Relaxed structures: HfZr3N4

One point defect at a time was put into HfZr3N4: Zr vacancy (site 1 of 3); Hf vacancy. The perfect cell has 32 atoms. Its lattice was held, and the atoms relaxed.

A neutral Zr vacancy (site 1 of 3) in HfZr3N4 (C2/m), 32-atom cell, relaxed in PBEsol:
31
Lattice="0 -6.4085 0 7.0032 -1.6021 0.0003 0.3689 1.6021 8.3402" pbc="T T T"
Zr 2.259 -3.21 0.483
Zr 2.232 -6.405 0.611
N 4.476 -6.428 1.018
N 4.475 -3.185 1.031
Hf 6.631 -6.408 1.564
Hf 6.627 -3.204 1.562
N 1.784 -4.789 2.109
N 1.786 -1.62 2.097
Zr 4.038 -4.808 2.517
Zr 4.014 -1.598 2.653
N 6.266 -4.803 3.104
N 6.278 -1.603 3.101
Zr 1.531 -3.184 3.698
Zr 1.53 -0.024 3.719
N 3.705 -6.354 4.126
N 3.678 -3.259 4.12
Zr 5.828 -6.429 4.699
Zr 5.787 -3.177 4.691
N 1.004 -1.607 5.236
N 1.08 -4.806 5.257
Zr 3.325 -4.806 5.735
N 5.571 -4.807 6.25
N 5.653 -1.597 6.273
Hf 0.801 -3.182 6.761
Hf 0.843 -0.03 6.77
N 2.902 -3.259 7.338
N 2.93 0.056 7.345
Zr 5.101 -3.179 7.748
Zr 5.1 -0.023 7.768
N 0.382 -4.81 8.334
N 7.371 -3.204 8.332

A neutral Hf vacancy in HfZr3N4 (C2/m), 32-atom cell, relaxed in PBEsol:
31
Lattice="0 -6.4085 0 7.0032 -1.6021 0.0003 0.3689 1.6021 8.3402" pbc="T T T"
N 0.006 -6.336 0.073
N 6.984 -4.88 0.072
Zr 2.183 -6.431 0.493
Zr 2.197 -3.175 0.469
N 4.465 -6.411 1.033
N 4.457 -3.207 1.036
Hf 6.662 -3.209 1.498
Hf 6.631 -6.407 1.633
N 1.818 -4.828 2.063
N 1.814 -1.581 2.067
Zr 4.036 -4.805 2.61
Zr 4.035 -1.604 2.604
N 6.264 -4.787 3.107
N 6.262 -1.621 3.104
Zr 1.493 -3.205 3.575
Zr 1.46 0.002 3.714
N 3.68 -3.201 4.192
N 3.694 0.001 4.184
Zr 5.933 -3.182 4.724
Zr 5.924 -6.439 4.753
N 1.107 -4.73 5.183
N 1.083 -1.676 5.182
Zr 3.217 -1.572 5.74
Zr 3.268 -4.829 5.754
N 5.444 -1.608 6.237
N 5.552 -4.807 6.264
Hf 0.745 -3.202 6.775
N 2.934 -3.203 7.286
N 3.045 0.007 7.315
Zr 5.198 -3.18 7.789
Zr 5.257 -0.033 7.8
